Relaxed structures: IrAgCu2Al4

In IrAgCu2Al4, every Al atom was replaced by Co or Ga. Each began in the structure of IrAgCu2Al4, and the atoms and the lattice relaxed within its symmetry.

IrAgCu2Al4 (P3m1), relaxed in PBEsol (Quantum ESPRESSO):
{"group": "P3m1", "cell": {"a": 4.183, "c": 7.826}, "sites": [["Ag", "1b", "1/3", "2/3", 0.2244], ["Al", "1a", 0, 0, 0.6921], ["Al", "1b", "1/3", "2/3", 0.8915], ["Al", "1c", "2/3", "1/3", 0.0806], ["Al", "1c", "2/3", "1/3", 0.4355], ["Cu", "1a", 0, 0, 0.3489], ["Cu", "1b", "1/3", "2/3", 0.5651], ["Ir", "1c", "2/3", "1/3", 0.7618]]}

IrAgCu2Co4 (P3m1), spin-polarized, relaxed in PBEsol (Quantum ESPRESSO):
{"group": "P3m1", "cell": {"a": 3.976, "c": 7.396}, "sites": [["Ag", "1b", "1/3", "2/3", 0.1962], ["Co", "1a", 0, 0, 0.8644], ["Co", "1b", "1/3", "2/3", 0.859], ["Co", "1c", "2/3", "1/3", 0.0253], ["Co", "1c", "2/3", "1/3", 0.3562], ["Cu", "1a", 0, 0, 0.4738], ["Cu", "1b", "1/3", "2/3", 0.5351], ["Ir", "1c", "2/3", "1/3", 0.6899]]}

IrAgCu2Ga4 (P3m1), relaxed in PBEsol (Quantum ESPRESSO):
{"group": "P3m1", "cell": {"a": 4.198, "c": 7.894}, "sites": [["Ag", "1b", "1/3", "2/3", 0.224], ["Cu", "1a", 0, 0, 0.3686], ["Cu", "1b", "1/3", "2/3", 0.5593], ["Ga", "1a", 0, 0, 0.6995], ["Ga", "1b", "1/3", "2/3", 0.8958], ["Ga", "1c", "2/3", "1/3", 0.0749], ["Ga", "1c", "2/3", "1/3", 0.4238], ["Ir", "1c", "2/3", "1/3", 0.7542]]}

IrAgCu2Ga4 (P3m1), held on the lattice of IrAgCu2Al4, relaxed in r2SCAN (VASP):
{"group": "P3m1", "cell": {"a": 4.196, "c": 7.843}, "sites": [["Ag", "1b", "1/3", "2/3", 0.2233], ["Cu", "1a", 0, 0, 0.37], ["Cu", "1b", "1/3", "2/3", 0.5588], ["Ga", "1a", 0, 0, 0.7011], ["Ga", "1b", "1/3", "2/3", 0.8954], ["Ga", "1c", "2/3", "1/3", 0.0747], ["Ga", "1c", "2/3", "1/3", 0.4222], ["Ir", "1c", "2/3", "1/3", 0.7545]]}

IrAgCu2Ga4 (P3m1), held on the lattice of IrAgCu2Al4, relaxed in PBEsol (Quantum ESPRESSO):
{"group": "P3m1", "cell": {"a": 4.183, "c": 7.827}, "sites": [["Ag", "1b", "1/3", "2/3", 0.2243], ["Cu", "1a", 0, 0, 0.3664], ["Cu", "1b", "1/3", "2/3", 0.56], ["Ga", "1a", 0, 0, 0.6989], ["Ga", "1b", "1/3", "2/3", 0.8964], ["Ga", "1c", "2/3", "1/3", 0.0761], ["Ga", "1c", "2/3", "1/3", 0.4234], ["Ir", "1c", "2/3", "1/3", 0.7544]]}
